Relaxed structures: BaPbTi2O6

In BaPbTi2O6, one O atom in 24 (next to 2 Ti) was replaced by N or F. All runs used one cell of 40 atoms, in which the atoms and the lattice relaxed.

N substituting for O (next to 2 Ti) in BaPbTi2O6 (I4mm), 1 in 24, spin-polarized, relaxed in PBEsol:
40
Lattice="-7.8048 0 0.0046 0 7.861 0 3.9083 -3.9305 -8.2882" pbc="T T T"
O -3.947 -1.965 -8.089
O 0.067 -1.965 -8.129
O -1.932 0.047 -8.088
O 1.95 0.004 -8.088
O -3.846 1.965 -8.105
N -0.043 1.965 -8.074
O -1.932 3.884 -8.088
O 1.95 3.926 -8.088
Ti -3.905 0.014 -7.847
Ti -0.001 -0.024 -7.81
Ti -3.905 3.917 -7.847
Ti -0.001 3.955 -7.81
O -3.898 0.009 -6.057
O -3.898 3.922 -6.057
O -0.008 -0.058 -6.004
O -0.008 3.989 -6.004
Ba 1.969 -1.965 -5.824
Ba -1.941 1.965 -5.82
Pb -1.934 -1.965 -5.585
Pb 1.925 1.965 -5.602
O -5.854 0.031 -3.954
O -1.949 -0.029 -3.953
O -3.949 1.965 -3.972
O 0.047 1.965 -3.955
O -5.854 3.9 -3.954
O -1.949 3.959 -3.953
O -3.863 5.896 -3.943
O -0.043 5.896 -3.917
Ti -3.898 0.009 -3.71
Ti 0.005 -0.003 -3.7
Ti -3.898 3.922 -3.71
Ti 0.005 3.934 -3.7
O -3.896 0.03 -1.926
O 0.001 0.008 -1.9
O -3.896 3.9 -1.926
O 0.001 3.922 -1.9
Ba -5.855 1.965 -1.696
Ba -1.951 5.896 -1.722
Pb -1.965 1.965 -1.465
Pb -5.802 5.896 -1.489

F substituting for O (next to 2 Ti) in BaPbTi2O6 (I4mm), 1 in 24, relaxed in PBEsol:
40
Lattice="-7.8857 0 -0.0054 0 7.9417 0 3.9368 -3.9708 -7.9089" pbc="T T T"
O -3.956 -1.985 -7.674
O -1.954 0.047 -7.67
O 1.951 -0.023 -7.663
O -3.943 1.985 -7.666
O -1.954 3.924 -7.67
O 1.951 3.994 -7.663
O -0.018 -1.985 -7.634
Ti -0.012 -0.116 -7.597
Ti -3.953 0.007 -7.59
F 0.014 1.985 -7.643
Ti -3.953 3.964 -7.59
Ti -0.012 4.086 -7.597
O -3.944 0.001 -5.687
O 0.002 0.02 -5.691
O -3.944 3.969 -5.687
O 0.002 3.951 -5.691
Ba 1.989 -1.985 -5.616
Ba -1.985 1.985 -5.633
Pb -2.081 -1.985 -5.482
Pb 2.069 1.985 -5.479
O -5.914 0.024 -3.71
O -1.976 -0.024 -3.708
Ti -0.006 0.003 -3.681
O -3.97 1.985 -3.71
O -0.016 1.985 -3.677
O -5.914 3.947 -3.71
O -1.976 3.994 -3.708
Ti -0.006 3.967 -3.681
O -3.918 5.956 -3.715
O 0.005 5.956 -3.693
Ti -3.945 0 -3.597
Ti -3.945 3.971 -3.597
O -3.945 -0.013 -1.705
O 0.002 -0.011 -1.727
Ba -5.935 1.985 -1.69
O -3.945 3.984 -1.705
O 0.002 3.982 -1.727
Pb -6.09 5.956 -1.679
Ba -1.97 5.956 -1.678
Pb -1.815 1.985 -1.646
